Computed properties of CoAu2InBi (P3m1)

CoAu2InBi was modelled from CoAu2InSb (P3m1; itself made from Au3In2 by substitution) by replacing Sb by Bi.

Structure relaxed by PBE in the program VASP. Also run on that structure: r2SCAN (VASP) and all-electron WC (FLEUR). Relaxed separately: the machine-learned potential SevenNet-l3i5.

Computing times, on virtual CPUs of a shared server
Method | k-points | One run
PBE (VASP) | 9×9×6 | not given
WC (FLEUR) | 9×9×6 | 16 min on 2 CPUs
r2SCAN (VASP) | 9×9×6 | not given
SevenNet-l3i5 | n/a | under 1 s on 1 CPU
One run is the wall time to compute the 5-atom cell from scratch, at fixed geometry with those k-points, plus any analysis of its bands, orbitals and charges, which differs between methods.

A machine-learned potential finds that this structure, once disturbed, distorts and gains at least 60 meV per atom. The density of states is a broadened average over interpolated bands, and can be 20% or more from the value at the Fermi level itself. The spins were started parallel, and another order may lie lower.

data_CoAu2InBi
_symmetry_space_group_name_H-M 'P3m1'
_symmetry_Int_Tables_number 156
_cell_length_a 4.432
_cell_length_b 4.432
_cell_length_c 6.593
_cell_angle_alpha 90
_cell_angle_beta 90
_cell_angle_gamma 120
loop_
_atom_site_label
_atom_site_fract_x
_atom_site_fract_y
_atom_site_fract_z
Co1 0.6667 0.3333 0.9943
In1 0 0 0.6859
Bi1 0.3333 0.6667 0.3339
Au1 0.3333 0.6667 0.8533
Au2 0 0 0.1326

At 0 K, SevenNet-l3i5 finds a vibration that is very soft or unstable. In PBE it is unstable against its elements.

Property | Method and value
Formation energy (eV/atom) | PBE gives 0.172, SevenNet-l3i5 gives 0.169
Spin moment per atom (μB) | PBE gives 0.35, r2SCAN gives 0.41, WC gives 0.35
Volume per atom (Å³) | PBE gives 22.43, SevenNet-l3i5 gives 22.88
Bulk modulus (GPa) | SevenNet-l3i5 gives 37
Density of states at E_F (states/eV per atom) | PBE gives 0.88, r2SCAN gives 0.58, WC gives 1.01

It has no band gap in PBE, and the states at the Fermi level are mainly Co d.